Relaxed structures: CaNi2In2

Films of CaNi2In2 with (010) faces were cut to different thicknesses. Each has the bulk's composition, and bare surfaces. Indices refer to the conventional cell of the ordered crystal (C2/m). The in-plane lattice was held at the bulk's, and all atoms relaxed.

CaNi2In2 (C2/m), relaxed in PBEsol:
{"group": "C2/m", "cell": {"a": 10.19, "b": 3.976, "c": 4.982, "beta": 103.91}, "sites": [["Ca", "2a", 0, 0, 0], ["In", "4i", 0.1501, 0.5, 0.5775], ["Ni", "4i", 0.233, 0.5, 0.1175]]}

CaNi2In2 (C2/m), relaxed in r2SCAN+rVV10:
{"group": "C2/m", "cell": {"a": 10.219, "b": 3.991, "c": 4.983, "beta": 103.79}, "sites": [["Ca", "2a", 0, 0, 0], ["In", "4i", 0.1506, 0.5, 0.5775], ["Ni", "4i", 0.2342, 0.5, 0.1173]]}

The (010) surface of CaNi2In2 (C2/m), 6.0 Å film, relaxed in r2SCAN:
15
Lattice="5.002 0.0035 0 -2.4379 9.9662 0 0 0 16.9741" pbc="T T F"
In 2.525 1.55 6.425
In 0.039 8.419 6.425
Ni 0.026 2.199 6.614
Ca -1.219 4.983 6.631
Ni 2.538 7.771 6.614
Ca 0 0 8.487
Ni 3.728 2.707 8.487
In 1.249 3.509 8.487
In 1.315 6.461 8.487
Ni -1.164 7.263 8.487
Ca -1.219 4.983 10.343
Ni 0.026 2.199 10.36
Ni 2.538 7.771 10.36
In 2.525 1.55 10.549
In 0.039 8.419 10.549

The (010) surface of CaNi2In2 (C2/m), 6.0 Å film, relaxed in PBEsol:
15
Lattice="4.9818 -0.0036 0 -2.4424 9.8926 0 0 0 16.9741" pbc="T T F"
In 2.511 1.524 6.446
In 0.028 8.365 6.446
Ni 0.025 2.164 6.625
Ni 2.515 7.725 6.625
Ca -1.221 4.946 6.654
Ca 0 0 8.487
Ni 3.7 2.7 8.487
In 1.233 3.485 8.487
In 1.307 6.404 8.487
Ni -1.16 7.189 8.487
Ni 0.025 2.164 10.349
Ca -1.221 4.946 10.32
Ni 2.515 7.725 10.349
In 2.511 1.524 10.528
In 0.028 8.365 10.528

The (010) surface of CaNi2In2 (C2/m), 6.0 Å film, relaxed in r2SCAN+rVV10:
15
Lattice="4.9833 0.0003 0 -2.4352 9.9242 0 0 0 16.9741" pbc="T T F"
In 2.516 1.534 6.435
In 0.032 8.39 6.435
Ni 0.028 2.187 6.617
Ca -1.218 4.962 6.625
Ni 2.52 7.737 6.617
Ca 0 0 8.487
Ni 3.712 2.692 8.487
In 1.243 3.495 8.487
In 1.305 6.429 8.487
Ni -1.164 7.232 8.487
Ca -1.218 4.962 10.349
Ni 0.028 2.187 10.357
Ni 2.52 7.737 10.357
In 2.516 1.534 10.539
In 0.032 8.39 10.539

The (010) surface of CaNi2In2 (C2/m), 7.9 Å film, relaxed in r2SCAN:
20
Lattice="5.002 0.0035 0 -2.4379 9.9662 0 0 0 18.9612" pbc="T T F"
In 2.534 1.57 6.391
In 0.03 8.4 6.391
Ni 0.04 2.217 6.604
Ni 2.524 7.752 6.604
Ca -1.219 4.983 6.675
Ca 0 0 8.425
Ni 3.766 2.673 8.477
In 1.272 3.495 8.5
In 1.292 6.475 8.5
Ni -1.202 7.297 8.477
In 2.511 1.491 10.461
Ni 0.017 2.313 10.485
Ca -1.219 4.983 10.536
Ni 2.547 7.656 10.485
In 0.053 8.478 10.461
Ca 0 0 12.286
Ni 3.743 2.769 12.357
Ni -1.179 7.2 12.357
In 1.249 3.417 12.57
In 1.315 6.553 12.57

The (010) surface of CaNi2In2 (C2/m), 7.9 Å film, relaxed in PBEsol:
20
Lattice="4.9818 -0.0036 0 -2.4424 9.8926 0 0 0 18.9612" pbc="T T F"
In 2.529 1.542 6.427
In 0.01 8.347 6.427
Ni 0.049 2.187 6.62
Ni 2.491 7.702 6.62
Ca -1.221 4.946 6.705
Ca 0 0 8.442
Ni 3.744 2.664 8.482
In 1.262 3.474 8.513
In 1.278 6.415 8.513
Ni -1.204 7.224 8.482
In 2.499 1.469 10.448
In 0.04 8.42 10.448
Ni 0.017 2.278 10.479
Ca -1.221 4.946 10.519
Ni 2.522 7.611 10.479
Ca 0 0 12.256
Ni 3.712 2.756 12.341
Ni -1.173 7.133 12.341
In 1.232 3.401 12.534
In 1.308 6.488 12.534

The (010) surface of CaNi2In2 (C2/m), 7.9 Å film, relaxed in r2SCAN+rVV10:
20
Lattice="4.9833 0.0003 0 -2.4352 9.9242 0 0 0 18.9612" pbc="T T F"
In 2.528 1.551 6.408
In 0.02 8.373 6.408
Ni 0.044 2.206 6.611
Ni 2.504 7.719 6.611
Ca -1.218 4.962 6.667
Ca 0 0 8.437
Ni 3.75 2.66 8.48
In 1.266 3.483 8.505
In 1.282 6.441 8.505
Ni -1.201 7.264 8.48
In 2.499 1.479 10.456
Ni 0.016 2.302 10.481
Ca -1.218 4.962 10.524
Ni 2.532 7.622 10.481
In 0.049 8.445 10.456
Ca 0 0 12.294
Ni 3.722 2.757 12.351
Ni -1.173 7.168 12.351
In 1.238 3.411 12.553
In 1.31 6.513 12.553

The (010) surface of CaNi2In2 (C2/m), 9.9 Å film, relaxed in r2SCAN:
25
Lattice="5.002 0.0035 0 -2.4379 9.9662 0 0 0 20.9483" pbc="T T F"
In 2.523 1.556 6.377
In 0.041 8.413 6.377
Ni 0.028 2.216 6.586
Ni 2.536 7.754 6.586
Ca -1.219 4.983 6.653
Ca 0 0 8.45
Ni 3.746 2.662 8.467
In 1.254 3.488 8.477
In 1.31 6.481 8.477
Ni -1.181 7.308 8.467
In 2.497 1.499 10.474
Ni -0.012 2.333 10.474
Ca -1.219 4.983 10.474
Ni 2.576 7.637 10.474
In 0.067 8.47 10.474
Ca 0 0 12.499
Ni 3.746 2.662 12.481
In 1.254 3.488 12.471
In 1.31 6.481 12.471
Ni -1.181 7.308 12.481
Ca -1.219 4.983 14.295
Ni 0.028 2.216 14.362
Ni 2.536 7.754 14.362
In 2.523 1.556 14.571
In 0.041 8.413 14.571

The (010) surface of CaNi2In2 (C2/m), 9.9 Å film, relaxed in PBEsol:
25
Lattice="4.9818 -0.0036 0 -2.4424 9.8926 0 0 0 20.9483" pbc="T T F"
In 2.512 1.53 6.422
In 0.027 8.359 6.422
Ni 0.032 2.186 6.616
Ni 2.508 7.703 6.616
Ca -1.221 4.946 6.696
Ca 0 0 8.472
Ni 3.717 2.653 8.483
In 1.24 3.469 8.504
In 1.299 6.42 8.504
Ni -1.178 7.236 8.483
In 2.48 1.474 10.474
Ni -0.016 2.295 10.474
Ca -1.221 4.946 10.474
Ni 2.556 7.594 10.474
In 0.059 8.415 10.474
In 1.24 3.469 12.444
In 1.299 6.42 12.444
Ca 0 0 12.476
Ni 3.717 2.653 12.466
Ni -1.178 7.236 12.466
Ni 0.032 2.186 14.332
Ca -1.221 4.946 14.252
Ni 2.508 7.703 14.332
In 2.512 1.53 14.526
In 0.027 8.359 14.526

The (010) surface of CaNi2In2 (C2/m), 9.9 Å film, relaxed in r2SCAN+rVV10:
25
Lattice="4.9833 0.0003 0 -2.4352 9.9242 0 0 0 20.9483" pbc="T T F"
In 2.514 1.539 6.402
In 0.034 8.385 6.402
Ni 0.03 2.204 6.6
Ni 2.518 7.721 6.6
Ca -1.218 4.962 6.654
Ca 0 0 8.465
Ni 3.729 2.65 8.477
In 1.248 3.477 8.488
In 1.3 6.447 8.488
Ni -1.181 7.275 8.477
In 2.484 1.486 10.474
Ni -0.012 2.319 10.474
Ca -1.218 4.962 10.474
Ni 2.561 7.605 10.474
In 0.064 8.438 10.474
Ca 0 0 12.484
Ni 3.729 2.65 12.472
In 1.248 3.477 12.46
In 1.3 6.447 12.46
Ni -1.181 7.275 12.472
Ni 0.03 2.204 14.348
Ca -1.218 4.962 14.294
Ni 2.518 7.721 14.348
In 2.514 1.539 14.546
In 0.034 8.385 14.546

The (010) surface of CaNi2In2 (C2/m), 11.9 Å film, relaxed in r2SCAN:
30
Lattice="5.002 0.0035 0 -2.4379 9.9662 0 0 0 22.9353" pbc="T T F"
In 2.558 1.544 6.389
In 0.007 8.426 6.389
Ni 0.06 2.199 6.581
Ni 2.504 7.771 6.581
Ca -1.219 4.983 6.666
Ca 0 0 8.447
Ni 3.768 2.671 8.454
In 1.271 3.492 8.466
In 1.293 6.477 8.466
Ni -1.204 7.299 8.454
In 2.521 1.506 10.45
Ni 0.014 2.339 10.47
Ca -1.219 4.983 10.504
Ni 2.55 7.631 10.47
In 0.043 8.463 10.45
Ca 0 0 12.431
Ni 3.769 2.647 12.465
In 1.262 3.48 12.485
In 1.302 6.489 12.485
Ni -1.205 7.322 12.465
In 2.512 1.494 14.469
Ni 0.015 2.315 14.482
Ca -1.219 4.983 14.488
Ni 2.549 7.654 14.482
In 0.052 8.475 14.469
Ca 0 0 16.27
Ni 3.723 2.787 16.354
Ni -1.159 7.182 16.354
In 1.226 3.443 16.547
In 1.339 6.527 16.547

The (010) surface of CaNi2In2 (C2/m), 11.9 Å film, relaxed in PBEsol:
30
Lattice="4.9818 -0.0036 0 -2.4424 9.8926 0 0 0 22.9353" pbc="T T F"
In 2.548 1.519 6.442
In -0.009 8.37 6.442
Ni 0.065 2.166 6.623
Ni 2.475 7.723 6.623
Ca -1.221 4.946 6.716
Ca 0 0 8.483
Ni 3.743 2.662 8.481
In 1.26 3.472 8.5
In 1.28 6.417 8.5
Ni -1.203 7.227 8.481
In 2.507 1.48 10.463
Ni 0.014 2.305 10.479
Ca -1.221 4.946 10.511
Ni 2.525 7.584 10.479
In 0.032 8.409 10.463
Ca 0 0 12.424
Ni 3.747 2.638 12.456
In 1.254 3.462 12.473
In 1.286 6.427 12.473
Ni -1.207 7.251 12.456
In 2.501 1.47 14.435
In 0.039 8.419 14.435
Ni 0.018 2.28 14.455
Ca -1.221 4.946 14.452
Ni 2.521 7.609 14.455
Ca 0 0 16.219
Ni 3.696 2.777 16.313
Ni -1.157 7.112 16.313
In 1.212 3.424 16.494
In 1.327 6.465 16.494

The (010) surface of CaNi2In2 (C2/m), 11.9 Å film, relaxed in r2SCAN+rVV10:
30
Lattice="4.9833 0.0003 0 -2.4352 9.9242 0 0 0 22.9353" pbc="T T F"
In 2.547 1.529 6.416
In 0.002 8.395 6.416
Ni 0.06 2.189 6.6
Ni 2.488 7.736 6.6
Ca -1.218 4.962 6.67
Ca 0 0 8.468
Ni 3.75 2.659 8.47
In 1.265 3.481 8.484
In 1.283 6.444 8.484
Ni -1.202 7.266 8.47
In 2.508 1.492 10.457
Ni 0.013 2.325 10.476
Ca -1.218 4.962 10.505
Ni 2.535 7.599 10.476
In 0.04 8.432 10.457
Ca 0 0 12.43
Ni 3.753 2.637 12.46
In 1.258 3.47 12.478
In 1.29 6.454 12.478
Ni -1.205 7.287 12.46
In 2.501 1.482 14.452
Ni 0.015 2.304 14.466
Ca -1.218 4.962 14.468
Ni 2.533 7.621 14.466
In 0.047 8.443 14.452
Ca 0 0 16.266
Ni 3.706 2.774 16.335
Ni -1.157 7.151 16.335
In 1.219 3.433 16.519
In 1.329 6.491 16.519
